Relaxed structures: MgCd2C3N6

Films of MgCd2C3N6 with (010) faces were cut to different thicknesses. Each has the bulk's composition, and bare surfaces. Indices refer to the conventional cell of the ordered crystal (C2/m). On the hexagonal axes of the simpler crystal in which Cd and Mg aren't told apart, (010) is of the type {11-20}. The in-plane lattice was held at the bulk's, and all atoms relaxed.

The (010) surface of MgCd2C3N6 (C2/m), 5.2 Å film, relaxed in r2SCAN (VASP):
12
Lattice="5.2019 -0.0081 0 -2.2637 5.5384 0 0 0 16.4412" pbc="T T F"
C 2.601 -0.004 6.571
N 3.657 0.628 6.608
Cd -1.132 2.769 6.595
N -0.719 4.902 6.608
Mg 0 0 8.221
N 0.465 2.066 8.221
C 1.469 2.765 8.221
N 2.473 3.465 8.221
N 3.657 0.628 9.833
Cd -1.132 2.769 9.846
N -0.719 4.902 9.833
C 2.601 -0.004 9.87

The (010) surface of MgCd2C3N6 (C2/m), 5.2 Å film, relaxed in PBEsol (VASP):
12
Lattice="5.1944 0.0006 0 -2.2513 5.5142 0 0 0 16.4412" pbc="T T F"
C 2.597 0 6.573
N 3.65 0.647 6.612
Cd -1.126 2.757 6.607
N -0.707 4.867 6.612
Mg 0 0 8.221
N 0.461 2.06 8.221
C 1.472 2.757 8.221
N 2.482 3.455 8.221
N 3.65 0.647 9.829
Cd -1.126 2.757 9.834
N -0.707 4.867 9.829
C 2.597 0 9.868

The (010) surface of MgCd2C3N6 (C2/m), 10.3 Å film, relaxed in r2SCAN (VASP):
24
Lattice="5.2019 -0.0081 0 -2.2637 5.5384 0 0 0 21.5988" pbc="T T F"
C 2.601 -0.004 6.55
N 3.667 0.61 6.582
Cd -1.132 2.769 6.624
N -0.729 4.92 6.582
Mg 0 0 8.108
N 0.431 2.112 8.232
C 1.469 2.765 8.231
N 2.507 3.418 8.232
C 2.601 -0.004 9.818
N 3.749 0.435 9.801
N -0.811 5.095 9.801
Cd -1.132 2.769 9.986
Cd 0 0 11.613
N 0.321 2.326 11.797
C 1.469 2.765 11.781
N 2.617 3.204 11.797
C 2.601 -0.004 13.368
N 3.639 0.649 13.367
N -0.701 4.882 13.367
Mg -1.132 2.769 13.49
Cd 0 0 14.975
N 0.403 2.151 15.017
C 1.469 2.765 15.049
N 2.535 3.38 15.017

The (010) surface of MgCd2C3N6 (C2/m), 10.3 Å film, relaxed in PBEsol (VASP):
24
Lattice="5.1944 0.0006 0 -2.2513 5.5142 0 0 0 21.5988" pbc="T T F"
C 2.597 0 6.567
N 3.66 0.63 6.601
N -0.717 4.885 6.601
Cd -1.126 2.757 6.654
Mg 0 0 8.124
C 1.472 2.757 8.25
N 0.426 2.108 8.25
N 2.517 3.407 8.25
C 2.597 0 9.83
N 3.748 0.448 9.814
N -0.805 5.067 9.814
Cd -1.126 2.757 9.993
Cd 0 0 11.606
N 0.321 2.31 11.785
C 1.472 2.757 11.769
N 2.622 3.205 11.785
C 2.597 0 13.349
N 3.643 0.65 13.348
N -0.7 4.865 13.348
Mg -1.126 2.757 13.475
Cd 0 0 14.945
N 0.409 2.127 14.998
C 1.472 2.757 15.032
N 2.534 3.387 14.998

The (010) surface of MgCd2C3N6 (C2/m), 15.5 Å film, relaxed in r2SCAN (VASP):
36
Lattice="5.2019 -0.0081 0 -2.2637 5.5384 0 0 0 26.7564" pbc="T T F"
C 2.601 -0.004 6.548
N 3.667 0.611 6.58
Cd -1.132 2.769 6.611
N -0.729 4.919 6.58
Mg 0 0 8.111
N 0.432 2.111 8.216
C 1.469 2.765 8.217
N 2.506 3.419 8.216
C 2.601 -0.004 9.815
N 3.752 0.43 9.8
N -0.813 5.1 9.8
Cd -1.132 2.769 9.951
Cd 0 0 11.634
N 0.313 2.35 11.769
C 1.469 2.765 11.754
N 2.625 3.18 11.769
C 2.601 -0.004 13.378
N 3.678 0.589 13.378
Mg -1.132 2.769 13.378
N -0.74 4.941 13.378
N 0.313 2.35 14.988
C 1.469 2.765 15.002
N 2.625 3.18 14.988
Cd 0 0 15.122
Cd -1.132 2.769 16.805
C 2.601 -0.004 16.941
N 3.752 0.43 16.956
N -0.813 5.1 16.956
N 0.432 2.111 18.54
C 1.469 2.765 18.54
N 2.506 3.419 18.54
Mg 0 0 18.646
Cd -1.132 2.769 20.146
C 2.601 -0.004 20.209
N 3.667 0.611 20.176
N -0.729 4.919 20.176

The (010) surface of MgCd2C3N6 (C2/m), 15.5 Å film, relaxed in PBEsol (VASP):
36
Lattice="5.1944 0.0006 0 -2.2513 5.5142 0 0 0 26.7564" pbc="T T F"
C 2.597 0 6.569
N 3.659 0.631 6.605
Cd -1.126 2.757 6.641
N -0.716 4.884 6.605
Mg 0 0 8.135
N 0.426 2.108 8.242
C 1.472 2.757 8.242
N 2.517 3.407 8.242
C 2.597 0 9.839
N 3.75 0.443 9.825
N -0.807 5.072 9.825
Cd -1.126 2.757 9.965
Cd 0 0 11.642
N 0.313 2.333 11.767
C 1.472 2.757 11.753
N 2.63 3.181 11.767
C 2.597 0 13.378
N 3.683 0.587 13.378
Mg -1.126 2.757 13.378
N -0.74 4.927 13.378
N 0.313 2.333 14.989
C 1.472 2.757 15.003
N 2.63 3.181 14.989
Cd 0 0 15.115
Cd -1.126 2.757 16.792
C 2.597 0 16.917
N 3.75 0.443 16.932
N -0.807 5.072 16.932
N 0.426 2.108 18.515
C 1.472 2.757 18.514
N 2.517 3.407 18.515
Mg 0 0 18.621
Cd -1.126 2.757 20.115
C 2.597 0 20.187
N 3.659 0.631 20.152
N -0.716 4.884 20.152
